Relaxed structures: VMn3Ga2C2

In VMn3Ga2C2, every Ga atom was replaced by Ge, In or Sn. Each began in the structure of VMn3Ga2C2, and the atoms and the lattice relaxed within its symmetry.

VMn3Ga2C2 (P3m1), spin-polarized, relaxed in PBEsol (our DFT code):
{"group": "P3m1", "cell": {"a": 2.869, "c": 12.229}, "sites": [["C", "1c", "2/3", "1/3", 0.4193], ["C", "1c", "2/3", "1/3", 0.9072], ["Ga", "1a", 0, 0, 0.6663], ["Ga", "1b", "1/3", "2/3", 0.1706], ["Mn", "1a", 0, 0, 0.3361], ["Mn", "1b", "1/3", "2/3", 0.5032], ["Mn", "1b", "1/3", "2/3", 0.8292], ["V", "1a", 0, 0, 0.9997]]}

VMn3Ga2C2 (P3m1), spin-polarized, relaxed in optPBE-vdW (VASP):
{"group": "P3m1", "cell": {"a": 2.923, "c": 12.377}, "sites": [["C", "1c", "2/3", "1/3", 0.4192], ["C", "1c", "2/3", "1/3", 0.9083], ["Ga", "1a", 0, 0, 0.6664], ["Ga", "1b", "1/3", "2/3", 0.1699], ["Mn", "1a", 0, 0, 0.3359], ["Mn", "1b", "1/3", "2/3", 0.5032], ["Mn", "1b", "1/3", "2/3", 0.8291], ["V", "1a", 0, 0, 0.9996]]}

VMn3Ga2C2 (P3m1), spin-polarized, relaxed in HSE06 (our DFT code):
{"group": "P3m1", "cell": {"a": 2.944, "c": 12.795}, "sites": [["C", "1c", "2/3", "1/3", 0.4167], ["C", "1c", "2/3", "1/3", 0.9223], ["Ga", "1a", 0, 0, 0.6657], ["Ga", "1b", "1/3", "2/3", 0.1645], ["Mn", "1a", 0, 0, 0.3301], ["Mn", "1b", "1/3", "2/3", 0.5021], ["Mn", "1b", "1/3", "2/3", 0.8299], ["V", "1a", 0, 0, 0.0003]]}

VMn3Ge2C2 (P3m1), spin-polarized, relaxed in PBEsol (our DFT code):
{"group": "P3m1", "cell": {"a": 2.937, "c": 11.676}, "sites": [["C", "1c", "2/3", "1/3", 0.4187], ["C", "1c", "2/3", "1/3", 0.9088], ["Ge", "1a", 0, 0, 0.6652], ["Ge", "1b", "1/3", "2/3", 0.1714], ["Mn", "1a", 0, 0, 0.3336], ["Mn", "1b", "1/3", "2/3", 0.5039], ["Mn", "1b", "1/3", "2/3", 0.8273], ["V", "1a", 0, 0, 0.0025]]}

VMn3Ge2C2 (P3m1), spin-polarized, relaxed in optPBE-vdW (VASP):
{"group": "P3m1", "cell": {"a": 2.998, "c": 11.79}, "sites": [["C", "1c", "2/3", "1/3", 0.4184], ["C", "1c", "2/3", "1/3", 0.9102], ["Ge", "1a", 0, 0, 0.6655], ["Ge", "1b", "1/3", "2/3", 0.1708], ["Mn", "1a", 0, 0, 0.3334], ["Mn", "1b", "1/3", "2/3", 0.5038], ["Mn", "1b", "1/3", "2/3", 0.8272], ["V", "1a", 0, 0, 0.0023]]}

VMn3In2C2 (P3m1), spin-polarized, relaxed in PBEsol (our DFT code):
{"group": "P3m1", "cell": {"a": 2.986, "c": 12.823}, "sites": [["C", "1c", "2/3", "1/3", 0.4189], ["C", "1c", "2/3", "1/3", 0.9072], ["In", "1a", 0, 0, 0.6668], ["In", "1b", "1/3", "2/3", 0.1703], ["Mn", "1a", 0, 0, 0.3448], ["Mn", "1b", "1/3", "2/3", 0.4935], ["Mn", "1b", "1/3", "2/3", 0.8389], ["V", "1a", 0, 0, 0.9911]]}

VMn3In2C2 (P3m1), spin-polarized, relaxed in optPBE-vdW (VASP):
{"group": "P3m1", "cell": {"a": 3.054, "c": 13.053}, "sites": [["C", "1c", "2/3", "1/3", 0.418], ["C", "1c", "2/3", "1/3", 0.913], ["In", "1a", 0, 0, 0.6655], ["In", "1b", "1/3", "2/3", 0.1694], ["Mn", "1a", 0, 0, 0.3445], ["Mn", "1b", "1/3", "2/3", 0.4919], ["Mn", "1b", "1/3", "2/3", 0.8383], ["V", "1a", 0, 0, 0.9908]]}

VMn3Sn2C2 (P3m1), spin-polarized, relaxed in PBEsol (our DFT code):
{"group": "P3m1", "cell": {"a": 3.055, "c": 12.325}, "sites": [["C", "1c", "2/3", "1/3", 0.4185], ["C", "1c", "2/3", "1/3", 0.91], ["Mn", "1a", 0, 0, 0.3436], ["Mn", "1b", "1/3", "2/3", 0.4931], ["Mn", "1b", "1/3", "2/3", 0.8374], ["Sn", "1a", 0, 0, 0.6659], ["Sn", "1b", "1/3", "2/3", 0.171], ["V", "1a", 0, 0, 0.9921]]}

VMn3Sn2C2 (P3m1), spin-polarized, relaxed in optPBE-vdW (VASP):
{"group": "P3m1", "cell": {"a": 3.112, "c": 12.524}, "sites": [["C", "1c", "2/3", "1/3", 0.4179], ["C", "1c", "2/3", "1/3", 0.9118], ["Mn", "1a", 0, 0, 0.3437], ["Mn", "1b", "1/3", "2/3", 0.4927], ["Mn", "1b", "1/3", "2/3", 0.8376], ["Sn", "1a", 0, 0, 0.6659], ["Sn", "1b", "1/3", "2/3", 0.1703], ["V", "1a", 0, 0, 0.9915]]}

VMn3Sn2C2 (P3m1), held on the lattice of VMn3Ga2C2, spin-polarized, relaxed in r2SCAN (our DFT code):
{"group": "P3m1", "cell": {"a": 2.908, "c": 12.576}, "sites": [["C", "1c", "2/3", "1/3", 0.4173], ["C", "1c", "2/3", "1/3", 0.9131], ["Mn", "1a", 0, 0, 0.3379], ["Mn", "1b", "1/3", "2/3", 0.4975], ["Mn", "1b", "1/3", "2/3", 0.833], ["Sn", "1a", 0, 0, 0.6651], ["Sn", "1b", "1/3", "2/3", 0.17], ["V", "1a", 0, 0, 0.9975]]}

VMn3Sn2C2 (P3m1), held on the lattice of VMn3Ga2C2, spin-polarized, relaxed in PBEsol (our DFT code) (doubtful):
{"group": "P3m1", "cell": {"a": 2.869, "c": 12.229}, "sites": [["C", "1c", "2/3", "1/3", 0.4189], ["C", "1c", "2/3", "1/3", 0.9075], ["Mn", "1a", 0, 0, 0.3392], ["Mn", "1b", "1/3", "2/3", 0.4979], ["Mn", "1b", "1/3", "2/3", 0.8336], ["Sn", "1a", 0, 0, 0.6651], ["Sn", "1b", "1/3", "2/3", 0.172], ["V", "1a", 0, 0, 0.9974]]}

VMn3Sn2C2 (P3m1), held on the lattice of VMn3Ga2C2, spin-polarized, relaxed in HSE06 (our DFT code) (doubtful):
{"group": "P3m1", "cell": {"a": 2.944, "c": 12.807}, "sites": [["C", "1c", "2/3", "1/3", 0.4139], ["C", "1c", "2/3", "1/3", 0.9222], ["Mn", "1a", 0, 0, 0.3311], ["Mn", "1b", "1/3", "2/3", 0.496], ["Mn", "1b", "1/3", "2/3", 0.8382], ["Sn", "1a", 0, 0, 0.6671], ["Sn", "1b", "1/3", "2/3", 0.1649], ["V", "1a", 0, 0, 0.9981]]}
